Relaxed structures: Zr5Al2C3

In Zr5Al2C3, one C atom in 9 (site 1 of 2) was replaced by B or N. All runs used one cell of 30 atoms, in which the atoms and the lattice relaxed.

Zr5Al2C3 (R-3m), relaxed in r2SCAN+rVV10:
{"group": "R-3m", "cell": {"a": 3.323, "c": 51.648}, "sites": [["Al", "6c", 0, 0, 0.0964], ["C", "3b", 0, 0, 0.5], ["C", "6c", 0, 0, 0.3607], ["Zr", "3a", 0, 0, 0], ["Zr", "6c", 0, 0, 0.1912], ["Zr", "6c", 0, 0, 0.283]]}

B substituting for C (site 1 of 2) in Zr5Al2C3 (R-3m), 1 in 9, relaxed in r2SCAN:
30
Lattice="0 5.7848 -0.0002 5.0099 2.8924 -0.0001 0 -1.9276 -17.3005" pbc="T T T"
Zr 1.671 2.894 -16.042
Zr 5.009 2.894 -16.042
Zr 3.34 5.784 -16.042
Al 0.004 1.933 -13.678
Al 3.34 1.923 -13.678
Al 1.666 4.825 -13.678
Zr 0.041 -0.024 -11.272
Zr 1.629 2.869 -11.272
Zr 3.34 5.832 -11.272
C 1.67 0.964 -10.063
C 0 3.856 -10.063
B 3.34 3.856 -10.084
Zr 0.019 1.94 -8.633
Zr 3.34 1.906 -8.633
Zr 1.651 4.832 -8.633
C 0.002 -0.001 -7.209
C 1.668 2.892 -7.209
C 3.34 5.788 -7.21
Zr 1.67 0.964 -6.024
Zr 0 3.857 -6.024
Zr 3.34 3.857 -6.043
Al 3.34 1.942 -3.638
Al 1.687 4.814 -3.638
Al 4.993 4.814 -3.638
Zr 1.669 0.965 -1.275
Zr 0.001 3.857 -1.275
Zr 3.34 3.856 -1.268
C 0.001 0 -0.009
C 1.669 2.892 -0.009
C 3.34 5.786 -0.008

B substituting for C (site 1 of 2) in Zr5Al2C3 (R-3m), 1 in 9, relaxed in PBEsol (doubtful: it relaxed to a cell whose proportions differ from the given one's by over 8%):
30
Lattice="0 5.7356 -0.0002 4.9671 2.8678 -0.0001 0 -1.9113 -17.181" pbc="T T T"
Zr 1.656 2.869 -15.933
Zr 4.967 2.869 -15.933
Zr 3.311 5.735 -15.933
Al 0 1.912 -13.58
Al 3.311 1.914 -13.58
Al 1.655 4.78 -13.58
Zr 0.044 -0.026 -11.193
Zr 1.612 2.842 -11.193
Zr 3.311 5.786 -11.193
C 1.656 0.956 -9.988
C 0 3.824 -9.988
B 3.311 3.824 -10.013
Zr 0.021 1.924 -8.571
Zr 3.311 1.887 -8.571
Zr 1.634 4.792 -8.571
C 0.001 0 -7.167
C 1.654 2.867 -7.167
C 3.311 5.737 -7.168
Zr 1.656 0.956 -5.987
Zr 0 3.824 -5.987
Zr 3.311 3.824 -6.004
Al 3.311 1.916 -3.614
Al 1.662 4.778 -3.615
Al 4.961 4.778 -3.615
Zr 1.655 0.957 -1.262
Zr 0.001 3.824 -1.262
Zr 3.311 3.823 -1.258
C 0 0 -0.007
C 1.656 2.868 -0.007
C 3.311 5.736 -0.007

N substituting for C (site 1 of 2) in Zr5Al2C3 (R-3m), 1 in 9, relaxed in r2SCAN:
30
Lattice="0 5.7541 0.0008 4.9832 2.877 0.0004 0 -1.9206 -17.2069" pbc="T T T"
C 1.662 0.957 -17.199
C 4.983 0.957 -17.199
C 3.322 3.833 -17.198
Zr 0 -0.003 -15.933
Zr 1.661 2.874 -15.933
Zr 3.322 5.751 -15.932
Al 0.006 1.917 -13.561
Al 3.322 1.914 -13.562
Al 1.656 4.794 -13.561
Zr 1.672 2.883 -11.194
Zr 4.973 2.883 -11.194
Zr 3.322 5.742 -11.194
C 1.661 0.958 -10.015
C 0 3.835 -10.015
N 3.322 3.835 -10.009
Zr 0.001 1.917 -8.612
Zr 3.322 1.915 -8.612
Zr 1.66 4.794 -8.612
C 1.663 2.876 -7.211
C 4.982 2.876 -7.211
C 3.322 5.751 -7.21
Zr 1.661 0.957 -6.024
Zr 0 3.834 -6.024
Zr 3.322 3.834 -6.016
Al 0.006 1.921 -3.631
Al 3.322 1.91 -3.631
Al 1.655 4.798 -3.631
Zr 1.661 0.959 -1.257
Zr 0 3.836 -1.257
Zr 3.322 3.836 -1.259

N substituting for C (site 1 of 2) in Zr5Al2C3 (R-3m), 1 in 9, relaxed in PBEsol (doubtful: it relaxed to a cell whose proportions differ from the given one's by over 8%):
30
Lattice="0 5.7068 0.0008 4.9424 2.8534 0.0004 0 -1.9045 -17.0923" pbc="T T T"
C 0 -1.904 -17.085
C 1.648 0.949 -17.085
C 3.295 3.802 -17.084
Zr 0 -0.002 -15.83
Zr 1.648 2.851 -15.83
Zr 3.295 5.704 -15.83
Al 0.004 1.903 -13.47
Al 3.295 1.896 -13.471
Al 1.643 4.757 -13.47
Zr 1.659 2.86 -11.112
Zr 4.931 2.86 -11.112
Zr 3.295 5.693 -11.111
C 1.647 0.95 -9.944
C 0 3.804 -9.944
N 3.295 3.804 -9.938
Zr 3.295 1.903 -8.556
Zr 1.649 4.753 -8.555
Zr 4.941 4.753 -8.555
C 1.648 2.852 -7.165
C 4.941 2.852 -7.165
C 3.295 5.704 -7.164
Zr 1.647 0.949 -5.99
Zr 0 3.803 -5.989
Zr 3.295 3.802 -5.981
Al 0.005 1.905 -3.609
Al 3.295 1.895 -3.609
Al 1.642 4.758 -3.609
Zr 1.648 0.951 -1.247
Zr 0 3.805 -1.247
Zr 3.295 3.805 -1.249

N substituting for C (site 1 of 2) in Zr5Al2C3 (R-3m), 1 in 9, relaxed in r2SCAN+rVV10:
30
Lattice="0 5.7425 0.0007 4.9733 2.8712 0.0004 0 -1.9163 -17.173" pbc="T T T"
C 0 -1.916 -17.165
C 1.658 0.955 -17.165
C 3.316 3.826 -17.164
Zr 0 -0.002 -15.899
Zr 1.658 2.869 -15.898
Zr 3.316 5.74 -15.898
Al 0.003 1.915 -13.535
Al 3.316 1.909 -13.535
Al 1.654 4.786 -13.534
Zr 1.669 2.877 -11.175
Zr 4.962 2.877 -11.175
Zr 3.316 5.73 -11.175
C 1.658 0.956 -9.995
C 0 3.828 -9.995
N 3.316 3.828 -9.988
Zr 0.001 1.913 -8.596
Zr 3.316 1.912 -8.596
Zr 1.657 4.785 -8.596
C 1.659 2.871 -7.197
C 4.972 2.871 -7.197
C 3.316 5.739 -7.196
Zr 1.658 0.955 -6.009
Zr 0 3.826 -6.009
Zr 3.316 3.826 -6.001
Al 0.006 1.917 -3.624
Al 3.316 1.906 -3.624
Al 1.652 4.789 -3.624
Zr 1.658 0.957 -1.258
Zr 0 3.829 -1.257
Zr 3.316 3.829 -1.26
